Relaxed structures: SrAu3Sn2

One point defect at a time was put into SrAu3Sn2: Sn vacancy (7-fold site); Sn vacancy (8-fold site); Au vacancy (12-fold site). The perfect cell has 24 atoms. Its lattice was held, and the atoms relaxed.

SrAu3Sn2 (P-1), relaxed in r2SCAN:
{"group": "P-1", "cell": {"a": 4.863, "b": 6.861, "c": 8.905, "alpha": 102.8, "beta": 105.85, "gamma": 90.0}, "sites": [["Au", "2i", 0.065, 0.6753, 0.1312], ["Au", "2i", 0.3041, 0.071, 0.6065], ["Au", "2i", 0.363, 0.4937, 0.7253], ["Sn", "2i", 0.2288, 0.6777, 0.4592], ["Sn", "2i", 0.4856, 0.2235, 0.9703], ["Sr", "2i", 0.1197, 0.1655, 0.2394]]}

SrAu3Sn2 (P-1), relaxed in PBEsol:
{"group": "P-1", "cell": {"a": 4.786, "b": 6.786, "c": 8.859, "alpha": 102.45, "beta": 105.67, "gamma": 90.0}, "sites": [["Au", "2i", 0.0684, 0.6647, 0.1349], ["Au", "2i", 0.301, 0.0796, 0.6041], ["Au", "2i", 0.3641, 0.4989, 0.7294], ["Sn", "2i", 0.2325, 0.68, 0.4632], ["Sn", "2i", 0.4828, 0.2223, 0.9678], ["Sr", "2i", 0.1187, 0.1623, 0.2378]]}

A neutral Sn vacancy (7-fold site) in SrAu3Sn2 (P-1), 24-atom cell, relaxed in r2SCAN:
23
Lattice="-1.4728 4.8633 6.7009 -1.4728 -4.8633 6.7009 8.5654 -2.4317 -0.137" pbc="T T T"
Sr 1.802 -0.019 1.19
Sn 4.178 -2.357 2.086
Au 7.066 -2.447 2.139
Au 5.656 -0.024 3.042
Au 1.632 -2.464 3.391
Au 0.5 -0.01 4.585
Sn -0.866 2.37 5.125
Sn -0.9 -2.334 5.154
Sr 5.102 -2.334 5.446
Au 2.053 2.078 6.124
Au 1.935 -2.141 6.196
Au 3.429 -4.836 7.042
Au 3.637 -0.041 7.112
Sr 0.318 0.031 7.849
Sn 6.561 -4.869 7.983
Sn 6.451 0.003 7.979
Au 5.519 -2.426 8.713
Sn 2.689 -2.501 8.846
Au 3.959 0.067 9.994
Au 0.092 -2.413 10.074
Sn 1.371 -0.042 11.144
Au -1.454 0.032 11.296
Sr 3.752 -2.504 12.187

A neutral Sn vacancy (7-fold site) in SrAu3Sn2 (P-1), 24-atom cell, relaxed in PBEsol:
23
Lattice="-1.44 4.7856 6.6312 -1.44 -4.7856 6.6312 8.5288 -2.3928 -0.1017" pbc="T T T"
Sr 1.798 -0.006 1.152
Sn 4.186 -2.331 2.056
Au 7.037 -2.412 2.3
Au 5.625 0.003 3.092
Au 1.633 -2.447 3.301
Au 0.598 -0.008 4.507
Sn -0.861 -2.279 5.1
Sn -0.834 2.325 5.074
Sr 5.097 -2.29 5.429
Au 2.093 2.077 6.008
Au 1.968 -2.175 6.079
Au 3.456 -4.757 7.031
Au 3.538 -0.054 7.13
Sr 0.336 0.016 7.729
Sn 6.506 -4.792 7.921
Sn 6.481 0.023 7.957
Au 5.49 -2.359 8.697
Sn 2.683 -2.457 8.768
Au 0.097 -2.34 9.927
Au 4.027 0.022 9.927
Au -1.365 0.037 11.109
Sn 1.442 -0.041 11.053
Sr 3.795 -2.469 12.132

A neutral Sn vacancy (8-fold site) in SrAu3Sn2 (P-1), 24-atom cell, relaxed in r2SCAN:
23
Lattice="-1.4728 4.8633 6.7009 -1.4728 -4.8633 6.7009 8.5654 -2.4317 -0.137" pbc="T T T"
Sr 1.656 0.113 1.071
Au 7.092 -2.073 1.829
Sn 4.175 -2.44 2.226
Au 5.566 -0.019 3.19
Au 1.518 -2.409 3.329
Au 0.136 0.079 4.311
Sn 2.948 -0.103 4.441
Sn -0.847 -2.429 5.073
Sn -0.833 2.441 5.177
Sr 5.317 -2.421 5.56
Au 1.972 -2.459 6.174
Au 1.799 2.425 6.418
Au 3.624 -4.97 7.143
Au 3.499 0.051 7.089
Sr 0.204 -0.105 7.797
Sn 6.272 -0.002 8.238
Au 5.628 -2.785 8.645
Sn 2.82 -2.399 8.734
Au 3.966 0.046 9.941
Au 0.491 -2.44 10.31
Au -1.295 -0.068 11.036
Sn 1.462 0.103 11.235
Sr 3.77 -2.45 12.144

A neutral Sn vacancy (8-fold site) in SrAu3Sn2 (P-1), 24-atom cell, relaxed in PBEsol:
23
Lattice="-1.44 4.7856 6.6312 -1.44 -4.7856 6.6312 8.5288 -2.3928 -0.1017" pbc="T T T"
Sr 1.654 0.12 1.049
Au 6.988 -2.085 1.867
Sn 4.129 -2.414 2.226
Au 1.512 -2.37 3.278
Au 5.521 -0.066 3.289
Au 0.144 0.051 4.185
Sn 2.931 -0.059 4.45
Sn -0.818 -2.4 5.057
Sn -0.753 2.402 5.128
Sr 5.326 -2.375 5.527
Au 2.055 -2.405 6.073
Au 1.956 2.498 6.291
Au 3.474 0.08 7.105
Au 3.775 -4.826 7.172
Sr 0.242 -0.071 7.678
Sn 6.266 -0.044 8.183
Au 5.575 -2.836 8.588
Sn 2.804 -2.342 8.673
Au 3.992 0.029 9.915
Au 0.415 -2.404 10.115
Au -1.234 -0.05 10.807
Sn 1.493 0.06 11.21
Sr 3.836 -2.419 12.048

A neutral Au vacancy (12-fold site) in SrAu3Sn2 (P-1), 24-atom cell, relaxed in r2SCAN:
23
Lattice="-1.4728 4.8633 6.7009 -1.4728 -4.8633 6.7009 8.5654 -2.4317 -0.137" pbc="T T T"
Sr 1.873 0.002 1.029
Au 6.931 -2.419 2.04
Sn 4.15 -2.44 2.091
Au 5.443 -0.008 3.114
Au 1.596 -2.424 3.352
Au 0.119 -0.022 4.52
Sn 2.924 0.002 4.452
Sn -0.937 -2.444 5.169
Sn -0.848 2.453 5.164
Sr 5.31 -2.394 5.465
Au 2.147 -2.556 6.161
Au 2.12 2.533 6.163
Au 3.583 -0.007 7.094
Sr 0.341 0.002 7.789
Sn 6.529 -4.871 8.143
Sn 6.486 0.009 8.079
Au 5.446 -2.446 8.708
Sn 2.678 -2.422 8.799
Au 3.89 0.005 9.95
Au 0.125 -2.427 10.061
Au -1.326 0.033 11.104
Sn 1.442 -0.007 11.419
Sr 3.823 -2.467 12.176

A neutral Au vacancy (12-fold site) in SrAu3Sn2 (P-1), 24-atom cell, relaxed in PBEsol:
23
Lattice="-1.44 4.7856 6.6312 -1.44 -4.7856 6.6312 8.5288 -2.3928 -0.1017" pbc="T T T"
Sr 1.876 0.003 1.007
Sn 4.121 -2.41 2.082
Au 6.878 -2.394 2.124
Au 5.442 -0.006 3.087
Au 1.593 -2.388 3.305
Au 0.184 -0.016 4.413
Sn 2.964 0.002 4.433
Sn -0.887 -2.402 5.131
Sn -0.832 2.412 5.107
Sr 5.31 -2.358 5.452
Au 2.131 -2.447 6.079
Au 2.123 2.436 6.083
Au 3.613 -0.008 7.086
Sr 0.36 -0.002 7.7
Sn 6.49 0.01 8.021
Sn 6.525 -4.798 8.091
Sn 2.675 -2.378 8.72
Au 5.42 -2.397 8.704
Au 3.942 0 9.903
Au 0.149 -2.388 9.953
Au -1.247 0.028 10.936
Sn 1.495 -0.002 11.332
Sr 3.859 -2.425 12.099
